Crystal record: NbFeGa (Pnma)

The starting structure is that of NbNiSi (Pnma), with Ni replaced by Fe, and Si replaced by Ga.

VASP relaxed the atoms and the lattice in PBE, with PBE PAW potentials (Fe_pv, Ga_d, Nb_pv), a 520 eV cutoff, Gaussian smearing of 0.1 eV and 4×8×4 k-points along the computed cell's own vectors. The spins are collinear and spin–orbit coupling is left out, so no moment has an orbital part. An atom's moment is the part within a sphere round it, so the atoms' moments needn't add up to the cell's. In a test, such moments on V to Ni lay typically 0.2 to 0.4 μB from measured ordered moments. In a test, a search of spin orders like the one below ended with antiparallel spins for three in four known antiferromagnets, and with parallel ones for seven in eight ferromagnets.

Computing times, on virtual CPUs of a shared Intel Xeon server
Method | k-points | Work | Runs | Total CPU time
PBE (VASP) | 4×8×4 | 1 cell of 12 atoms, relaxed | 7 | 5.4 h
A total includes any relaxation, mostly from another method's geometry, and further runs for band edges, spin states, other properties or references, whose cells and meshes can differ.

The PBE formation energy is against the pure elements, each relaxed by the same method, and has no fitted corrections. In a test on known compounds, such values lay typically 0.05 eV per atom from measured enthalpies, and over 0.18 in one case of ten. It doesn't show whether the crystal is stable against other compounds.

Property | Method and value
Net spin moment of the 12-atom cell | PBE gives 7.50 μB
Formation energy | PBE gives −0.206 eV/atom
Volume | PBE gives 14.89 Å³ per atom

In PBE the state given has parallel spins, and no gap or one of under 0.1 eV. Its spins started with sizes of 3 μB on Fe. The crystal was first relaxed from a start with parallel spins, and two other patterns of signs were then tried at that geometry. The first state is the one given. The nearest other had antiparallel spins that cancel, and lay 14 meV per atom of Fe above it. An order that wasn't tried may lie lower. The relaxation kept the symmetry of the atoms and their starting spins. Any distortions of under 0.02 Å were then averaged out.

The crystal is orthorhombic, Pnma (No. 62), with a = 6.625 Å, b = 3.491 Å, c = 7.725 Å. These and the sites are of the conventional cell, and the computed one has 12 atoms.

Element | Site | Position | Spin moment in PBE (μB)
Fe | 4c | 0.1282, 1/4, 0.5663 | 2.05
Ga | 4c | 0.2432, 3/4, 0.3716 | −0.04
Nb | 4c | 0.0417, 1/4, 0.1726 | −0.12